Trigonal Ni2Au3CuSn6 from first principles

This crystal was modelled from Ni2Au3CuSn6 (P-31m; itself made from NiAuSn2 by substitution) by rearranging the Ni and Cu atoms into a pattern of space group P-31c.

Structure relaxed by r2SCAN in the program VASP. Relaxed separately: PBEsol (VASP) and the machine-learned potential MACE-MPA-0.

Computing times, on virtual CPUs of a shared Intel Xeon server
Method | k-points | One run
r2SCAN (VASP) | 5×5×3 | not given
r2SCAN (GPAW) | 5×5×3 | 41 min on 8 CPUs
PBEsol (VASP) | 5×5×3 | not given
TASK (VASP) | 5×5×3 | not given
MACE-MPA-0 | n/a | under 1 s on 1 CPU
One run is the wall time to compute the 24-atom cell from scratch, at fixed geometry with those k-points, plus any analysis of its bands, orbitals and charges, which differs between methods.

The properties listed below are for a state with no moment on Ni. The density of states is a broadened average over interpolated bands, and can be 20% or more from the value at the Fermi level itself. The k-mesh alone can make changes of about 3% in the density of states, so its trend here is hardly resolved.

data_Ni2Au3CuSn6
_symmetry_space_group_name_H-M 'P-31c'
_symmetry_Int_Tables_number 163
_cell_length_a 7.19
_cell_length_b 7.19
_cell_length_c 10.652
_cell_angle_alpha 90
_cell_angle_beta 90
_cell_angle_gamma 120
loop_
_atom_site_label
_atom_site_fract_x
_atom_site_fract_y
_atom_site_fract_z
Ni1 0 0 0.25
Ni2 0.6667 0.3333 0.25
Cu1 0.3333 0.6667 0.25
Sn1 0.3345 0.0079 0.1429
Au1 0 0 0
Au2 0.3333 0.6667 0.0035

Formation energy (eV/atom): r2SCAN gives −0.165, PBEsol gives −0.242, MACE-MPA-0 gives −0.195
Volume per atom (Å³): r2SCAN gives 19.87, PBEsol gives 19.51, MACE-MPA-0 gives 20.72
Bulk modulus (GPa): MACE-MPA-0 gives 82
Density of states within 0.4 eV of E_F (states/eV per atom): r2SCAN gives 0.38, PBEsol gives 0.40

It has no band gap in r2SCAN.

At 0 K, MACE-MPA-0 finds no imaginary vibration at the zone centre.